Crystal record: Sr5VCr4O14 (P-3m1)

The starting structure is that of Ba5Cr5O14 (C2/m), with the Cr on one of its sites replaced by V, and Ba replaced by Sr.

VASP relaxed the atoms and the lattice in PBE+U, with PBE PAW potentials (O, V_pv, Cr_pv, Sr_sv), a 520 eV cutoff, Gaussian smearing of 0.05 eV, U = 3.25 eV on V d, U = 3.7 eV on Cr d and 5×5×2 k-points along the computed cell's own vectors. r2SCAN was run once at that geometry, with no U, from the same starting spins. Its potential for Cr has the 3p shell in the core. The spins are collinear and spin–orbit coupling is left out, so no moment has an orbital part. An atom's moment is the part within a sphere round it, so the atoms' moments needn't add up to the cell's. In a test, such moments on V to Ni lay typically 0.2 to 0.4 μB from measured ordered moments. In a test, a search of spin orders like the one below ended with antiparallel spins for three in four known antiferromagnets, and with parallel ones for seven in eight ferromagnets.

Computing times, on virtual CPUs of a shared server
Method | k-points | Work | Runs | Total CPU time
PBE+U (VASP) | 5×5×2 | 1 cell of 24 atoms, relaxed | 7 | 2.3 h
r2SCAN (VASP) | 5×5×2 | 1 cell of 24 atoms, fixed geometry | 1 | 42 min
A total includes any relaxation, mostly from another method's geometry, and further runs for band edges, spin states, other properties or references, whose cells and meshes can differ.

A machine-learned potential finds that the relaxed structure, once disturbed, distorts and gains about 11 meV per atom or more. The PBE+U formation energy is against the pure elements, each relaxed by the same method but with no U on V or Cr. It includes the fitted corrections of Wang et al. (2021) that the Materials Project uses: −0.687 eV for each O, −1.700 eV for each V and −1.999 eV for each Cr. In a test on known compounds, such values lay typically 0.05 eV per atom from measured enthalpies, and over 0.18 in one case of ten. It doesn't show whether the crystal is stable against other compounds.

The crystal is trigonal (P-3m1). Its 24-atom cell in fractional coordinates:
a, b, c = 5.672, 5.672, 11.685 Å; α, β, γ = 90°, 90°, 60°
O 0.3333 0.3333 0.0242
O 0.6667 0.6667 0.9758
O 0.1642 0.1642 0.8152
O 0.1642 0.6715 0.8152
O 0.6715 0.1642 0.8152
O 0.8358 0.8358 0.1848
O 0.8358 0.3285 0.1848
O 0.3285 0.8358 0.1848
O 0.1574 0.1574 0.398
O 0.1574 0.6851 0.398
O 0.6851 0.1574 0.398
O 0.8426 0.8426 0.602
O 0.8426 0.3149 0.602
O 0.3149 0.8426 0.602
V 0 0 0.5
Cr 0.3333 0.3333 0.8774
Cr 0.6667 0.6667 0.1226
Cr 0 0 0.7147
Cr 0 0 0.2853
Sr 0 0 0
Sr 0.3333 0.3333 0.2341
Sr 0.6667 0.6667 0.7659
Sr 0.3333 0.3333 0.5712
Sr 0.6667 0.6667 0.4288

Spin moments in μB, in the same order of atoms:
PBE+U: 0.04 0.04 −0.01 −0.01 −0.01 −0.01 −0.01 −0.01 −0.01 −0.01 −0.01 −0.01 −0.01 −0.01 −0.87 −1.92 −1.92 2.84 2.84 0.00 0.00 0.00 0.00 0.00
r2SCAN: 0.01 0.01 −0.02 −0.02 −0.02 −0.02 −0.02 −0.02 0.00 0.00 0.00 0.00 0.00 0.00 −0.76 −1.76 −1.76 2.70 2.70 0.00 0.00 0.00 0.00 0.00

Net spin moment of the 24-atom cell: PBE+U gives 1.00 μB, r2SCAN gives 0.99 μB
Formation energy: PBE+U gives −2.705 eV/atom
Volume: PBE+U gives 13.57 Å³ per atom

In PBE+U the state given has antiparallel spins that don't cancel, and a gap at the computed k-points. Its spins started with sizes of 3 μB on V and 4 μB on Cr. The crystal was first relaxed from a start with parallel spins, and two other patterns of signs were then tried at that geometry. The lower lay 143 meV per atom of Cr or V below the first state, so it was relaxed in its turn and is the one given. The first had parallel spins, with a net moment of 11.00 μB for this cell. An order that wasn't tried may lie lower. The relaxation kept the symmetry of the atoms and their starting spins. Any distortions of under 0.02 Å were then averaged out. The crystal started in the space group C2/m and ended in P-3m1. That change may belong to this one state at 0 K, and need not be seen in a sample.